Relaxed structures: In2Ga8As5Sb5

In In2Ga8As5Sb5, one Ga atom in 16 (site 1 of 8) was replaced by Al or Cd. All runs used one cell of 40 atoms, in which the atoms and the lattice relaxed.

In2Ga8As5Sb5 (P1), relaxed in PBEsol:
40
Lattice="-0.5162 4.2264 7.3244 0.5158 4.2198 -7.3205 -17.2678 -2.1109 -0.0128" pbc="T T T"
As -5.71 4.22 -5.311
Ga -3.231 4.222 -5.06
As -12.435 2.107 -4.587
Ga -10.007 2.111 -4.497
As -2.47 2.111 -3.88
Ga 0.005 2.111 -3.684
Sb -9.273 4.222 -3.122
Ga -6.672 4.222 -3.038
Sb -16.323 2.111 -2.434
In -13.483 2.11 -2.193
Sb -5.966 2.11 -1.646
Ga -3.361 2.111 -1.572
Sb -5.966 6.333 -1.644
Ga -3.361 6.334 -1.57
As -12.653 -0.002 -0.873
As -12.653 4.221 -0.871
Ga -10.195 0.002 -0.621
Ga -10.195 4.225 -0.619
Sb -2.657 -0.001 -0.179
Sb -2.657 4.223 -0.177
Ga -0.062 4.224 -0.02
As -9.474 2.114 0.578
As -9.474 6.337 0.58
Ga -6.991 2.112 0.832
Ga -6.991 6.335 0.834
Sb -16.58 0.001 1.294
Sb -16.58 4.224 1.296
In -13.801 0 1.475
In -13.801 4.223 1.477
As -6.226 4.224 2.012
Ga -3.747 4.226 2.262
As -12.951 2.111 2.735
Ga -10.523 2.114 2.826
As -2.986 2.114 3.442
Ga -0.511 2.115 3.638
Sb -9.789 4.226 4.201
Ga -7.188 4.225 4.285
Sb -16.839 2.115 4.889
In -13.999 2.113 5.13
Ga -0.578 4.228 7.303

Al substituting for Ga (site 1 of 8) in In2Ga8As5Sb5 (P1), 1 in 16, relaxed in PBEsol:
40
Lattice="-0.5169 4.2281 7.3268 0.5162 4.2223 -7.3235 -17.2729 -2.1114 -0.0118" pbc="T T T"
As -5.713 4.225 -5.314
Ga -3.235 4.23 -5.066
As -12.439 2.11 -4.589
Ga -10.01 2.113 -4.499
As -2.49 2.113 -3.887
Al -0.014 2.113 -3.682
Sb -9.275 4.226 -3.124
Ga -6.673 4.224 -3.039
Sb -16.322 2.116 -2.43
In -13.483 2.112 -2.192
Sb -5.971 2.11 -1.644
Ga -3.366 2.113 -1.57
Sb -5.967 6.336 -1.645
Ga -3.361 6.338 -1.572
As -12.656 -0.002 -0.872
As -12.652 4.223 -0.87
Ga -10.198 0.002 -0.621
Ga -10.195 4.228 -0.619
Sb -2.654 0 -0.181
Sb -2.655 4.226 -0.179
Ga -0.057 4.229 -0.019
As -9.479 2.115 0.579
As -9.476 6.341 0.581
Ga -6.997 2.114 0.833
Ga -6.992 6.339 0.834
Sb -16.587 0.001 1.295
Sb -16.581 4.226 1.298
In -13.807 0 1.476
In -13.802 4.225 1.476
As -6.23 4.224 2.012
Ga -3.752 4.223 2.259
As -12.957 2.111 2.737
Ga -10.528 2.116 2.827
As -2.983 2.116 3.443
Ga -0.505 2.116 3.645
Sb -9.793 4.228 4.202
Ga -7.19 4.226 4.286
Sb -16.839 2.114 4.895
In -14 2.113 5.133
Ga -0.574 4.225 7.306

Cd substituting for Ga (site 1 of 8) in In2Ga8As5Sb5 (P1), 1 in 16, relaxed in PBEsol:
40
Lattice="-0.5131 4.2168 7.3495 0.5105 4.204 -7.3422 -17.3739 -2.0997 -0.0317" pbc="T T T"
As -5.775 4.226 -5.35
Ga -3.298 4.211 -5.098
As -12.498 2.101 -4.609
Ga -10.058 2.108 -4.521
As -2.678 2.102 -3.91
Cd -0.126 2.107 -3.68
Sb -9.312 4.214 -3.138
Ga -6.701 4.21 -3.06
Sb -16.347 2.154 -2.425
In -13.524 2.126 -2.2
Sb -5.992 6.314 -1.653
Sb -6.05 2.103 -1.63
Ga -3.437 2.106 -1.574
Ga -3.37 6.315 -1.584
As -12.725 -0.002 -0.881
As -12.656 4.214 -0.878
Ga -10.265 0.001 -0.633
Ga -10.214 4.22 -0.626
Sb -2.66 0.003 -0.187
Sb -2.66 4.208 -0.182
Ga -0.04 4.248 -0.027
Ga -0.046 8.389 -0.019
As -9.559 2.105 0.578
As -9.516 6.327 0.579
Ga -7.092 2.105 0.831
Ga -7.031 6.322 0.828
Sb -16.677 0.007 1.26
Sb -16.618 4.216 1.287
In -13.848 4.217 1.442
In -13.881 0.001 1.47
As -6.3 4.195 1.999
Ga -3.818 4.212 2.247
As -13.03 2.11 2.74
Ga -10.595 2.11 2.831
As -3.003 2.11 3.438
Ga -0.514 2.109 3.634
Sb -9.844 4.214 4.211
Ga -7.228 4.214 4.291
Sb -16.867 2.068 4.921
In -14.049 2.094 5.15
